Relaxed structures: Be2CdZn2Se5

In Be2CdZn2Se5, every Se atom was replaced by S or Te. Each began in the structure of Be2CdZn2Se5, and the atoms and the lattice relaxed within its symmetry.

Be2CdZn2Se5 (R3m), relaxed in optB88-vdW (VASP):
{"group": "R3m", "cell": {"a": 3.941, "c": 49.167}, "sites": [["Be", "3a", 0, 0, 0.4024], ["Be", "3a", 0, 0, 0.598], ["Cd", "3a", 0, 0, 0.002], ["Se", "3a", 0, 0, 0.0557], ["Se", "3a", 0, 0, 0.2513], ["Se", "3a", 0, 0, 0.4476], ["Se", "3a", 0, 0, 0.6431], ["Se", "3a", 0, 0, 0.8493], ["Zn", "3a", 0, 0, 0.2012], ["Zn", "3a", 0, 0, 0.7994]]}

Be2CdZn2Se5 (R3m), relaxed in r2SCAN+SOC (our DFT code):
{"group": "R3m", "cell": {"a": 3.916, "c": 48.772}, "sites": [["Be", "3a", 0, 0, 0.4026], ["Be", "3a", 0, 0, 0.598], ["Cd", "3a", 0, 0, 0.0019], ["Se", "3a", 0, 0, 0.0556], ["Se", "3a", 0, 0, 0.251], ["Se", "3a", 0, 0, 0.448], ["Se", "3a", 0, 0, 0.6432], ["Se", "3a", 0, 0, 0.8493], ["Zn", "3a", 0, 0, 0.201], ["Zn", "3a", 0, 0, 0.7995]]}

Be2CdZn2S5 (R3m), relaxed in PBEsol (our DFT code):
{"group": "R3m", "cell": {"a": 3.691, "c": 46.085}, "sites": [["Be", "3a", 0, 0, 0.4027], ["Be", "3a", 0, 0, 0.5978], ["Cd", "3a", 0, 0, 0.0021], ["S", "3a", 0, 0, 0.056], ["S", "3a", 0, 0, 0.2512], ["S", "3a", 0, 0, 0.4477], ["S", "3a", 0, 0, 0.6427], ["S", "3a", 0, 0, 0.8492], ["Zn", "3a", 0, 0, 0.2012], ["Zn", "3a", 0, 0, 0.7995]]}

Be2CdZn2S5 (R3m), relaxed in r2SCAN+SOC (our DFT code):
{"group": "R3m", "cell": {"a": 3.716, "c": 46.425}, "sites": [["Be", "3a", 0, 0, 0.4021], ["Be", "3a", 0, 0, 0.597], ["Cd", "3a", 0, 0, 0.998], ["S", "3a", 0, 0, 0.1509], ["S", "3a", 0, 0, 0.3574], ["S", "3a", 0, 0, 0.5522], ["S", "3a", 0, 0, 0.7491], ["S", "3a", 0, 0, 0.944], ["Zn", "3a", 0, 0, 0.2005], ["Zn", "3a", 0, 0, 0.7989]]}

Be2CdZn2Te5 (R3m), relaxed in PBEsol (our DFT code):
{"group": "R3m", "cell": {"a": 4.208, "c": 52.172}, "sites": [["Be", "3a", 0, 0, 0.4019], ["Be", "3a", 0, 0, 0.598], ["Cd", "3a", 0, 0, 0.0017], ["Te", "3a", 0, 0, 0.0549], ["Te", "3a", 0, 0, 0.251], ["Te", "3a", 0, 0, 0.4483], ["Te", "3a", 0, 0, 0.6443], ["Te", "3a", 0, 0, 0.8495], ["Zn", "3a", 0, 0, 0.2008], ["Zn", "3a", 0, 0, 0.7996]]}

Be2CdZn2Te5 (R3m), relaxed in optB88-vdW (VASP):
{"group": "R3m", "cell": {"a": 4.266, "c": 52.974}, "sites": [["Be", "3a", 0, 0, 0.4019], ["Be", "3a", 0, 0, 0.5981], ["Cd", "3a", 0, 0, 0.9983], ["Te", "3a", 0, 0, 0.1505], ["Te", "3a", 0, 0, 0.3558], ["Te", "3a", 0, 0, 0.5519], ["Te", "3a", 0, 0, 0.7489], ["Te", "3a", 0, 0, 0.9451], ["Zn", "3a", 0, 0, 0.2005], ["Zn", "3a", 0, 0, 0.799]]}

Be2CdZn2Te5 (R3m), relaxed in r2SCAN+SOC (our DFT code):
{"group": "R3m", "cell": {"a": 4.247, "c": 52.66}, "sites": [["Be", "3a", 0, 0, 0.4021], ["Be", "3a", 0, 0, 0.5981], ["Cd", "3a", 0, 0, 0.0016], ["Te", "3a", 0, 0, 0.0548], ["Te", "3a", 0, 0, 0.2508], ["Te", "3a", 0, 0, 0.4485], ["Te", "3a", 0, 0, 0.6443], ["Te", "3a", 0, 0, 0.8495], ["Zn", "3a", 0, 0, 0.2007], ["Zn", "3a", 0, 0, 0.7996]]}

Be2CdZn2S5 (R3m), held on the lattice of Be2CdZn2Se5, relaxed in r2SCAN (our DFT code):
{"group": "R3m", "cell": {"a": 3.916, "c": 48.775}, "sites": [["Be", "3a", 0, 0, 0.4036], ["Be", "3a", 0, 0, 0.5988], ["Cd", "3a", 0, 0, 0.0008], ["S", "3a", 0, 0, 0.0555], ["S", "3a", 0, 0, 0.2508], ["S", "3a", 0, 0, 0.448], ["S", "3a", 0, 0, 0.6431], ["S", "3a", 0, 0, 0.8492], ["Zn", "3a", 0, 0, 0.2008], ["Zn", "3a", 0, 0, 0.7994]]}

Be2CdZn2S5 (R3m), held on the lattice of Be2CdZn2Se5, relaxed in PBEsol (our DFT code):
{"group": "R3m", "cell": {"a": 3.89, "c": 48.428}, "sites": [["Be", "3a", 0, 0, 0.4033], ["Be", "3a", 0, 0, 0.5988], ["Cd", "3a", 0, 0, 0.0009], ["S", "3a", 0, 0, 0.0555], ["S", "3a", 0, 0, 0.251], ["S", "3a", 0, 0, 0.4479], ["S", "3a", 0, 0, 0.6433], ["S", "3a", 0, 0, 0.8492], ["Zn", "3a", 0, 0, 0.2008], ["Zn", "3a", 0, 0, 0.7993]]}

Be2CdZn2S5 (R3m), held on the lattice of Be2CdZn2Se5, relaxed in r2SCAN+SOC (our DFT code):
{"group": "R3m", "cell": {"a": 3.916, "c": 48.771}, "sites": [["Be", "3a", 0, 0, 0.4012], ["Be", "3a", 0, 0, 0.5964], ["Cd", "3a", 0, 0, 0.9992], ["S", "3a", 0, 0, 0.1508], ["S", "3a", 0, 0, 0.3569], ["S", "3a", 0, 0, 0.552], ["S", "3a", 0, 0, 0.7492], ["S", "3a", 0, 0, 0.9445], ["Zn", "3a", 0, 0, 0.2006], ["Zn", "3a", 0, 0, 0.7992]]}
